Relaxed structures from a DFT study of 2H-MoS2 (P63/mmc) with As on 2.08% of the S sites (7.7×10²⁰ cm⁻³); bulk layered crystal, periodic array of neutral dopants, at the undoped r2SCAN+rVV10 lattice

They can include metastable forms, forms that only their symmetry keeps from distorting, and reference structures, such as a clean host or a free molecule. Many lattices were held, and may come from another functional.

A doped cell (1 As, 24 Mo and 47 S atoms), relaxed in r2SCAN+rVV10 on the undoped crystal's lattice:
72
Lattice="0 10.9923 0 -9.5196 5.4962 0 0 0 12.4361" pbc="T T T"
S -3.173 3.66 1.553
S 0 3.66 1.552
S -7.933 6.408 1.552
S -4.759 6.408 1.553
S -1.587 6.408 1.553
S -6.346 9.156 1.553
S -3.173 9.156 1.554
S 0 9.156 1.553
S -7.933 11.904 1.553
S -4.76 11.904 1.553
S -1.586 11.904 1.552
S -6.346 14.652 1.553
Mo 0 1.828 3.11
Mo -4.76 4.576 3.112
Mo -1.586 4.576 3.111
Mo -6.346 7.324 3.111
Mo -3.173 7.324 3.111
Mo 0 7.324 3.111
Mo -7.933 10.072 3.111
Mo -4.759 10.072 3.112
Mo -1.586 10.072 3.111
Mo -6.346 12.82 3.111
Mo -3.173 12.82 3.11
Mo -7.933 15.568 3.111
S -3.173 3.66 4.668
S 0 3.659 4.667
S -7.933 6.408 4.667
S -4.76 6.408 4.669
S -1.586 6.408 4.669
S -6.346 9.156 4.668
S -3.173 9.156 4.669
S 0 9.156 4.669
S -7.933 11.904 4.669
S -4.759 11.904 4.668
S -1.586 11.905 4.667
S -6.347 14.652 4.668
As -9.516 7.33 7.587
S -3.17 1.837 7.774
S -7.932 4.58 7.774
S -4.765 4.587 7.776
S -1.586 4.58 7.774
S -6.342 7.333 7.774
S -3.169 7.33 7.776
S -7.927 10.076 7.774
S -4.747 10.083 7.776
S -1.58 10.076 7.774
S -9.516 12.815 7.775
S -6.343 12.826 7.775
Mo -6.346 3.663 9.332
Mo -3.179 3.671 9.325
Mo -7.919 6.408 9.329
Mo -4.756 6.417 9.332
Mo -1.586 6.412 9.332
Mo -9.517 9.173 9.33
Mo -6.333 9.167 9.325
Mo -3.166 9.16 9.332
Mo -7.926 11.908 9.332
Mo -4.756 11.913 9.332
Mo -1.594 11.904 9.329
Mo -9.516 14.646 9.325
S -3.175 1.845 10.884
S -4.761 4.585 10.884
S -1.596 4.581 10.885
S -9.516 7.329 10.856
S -6.337 7.341 10.884
S -3.169 7.33 10.886
S -7.917 10.077 10.884
S -4.751 10.081 10.884
S -1.576 10.067 10.884
S -9.516 12.82 10.884
S -6.343 12.825 10.886
S -7.936 15.563 10.884
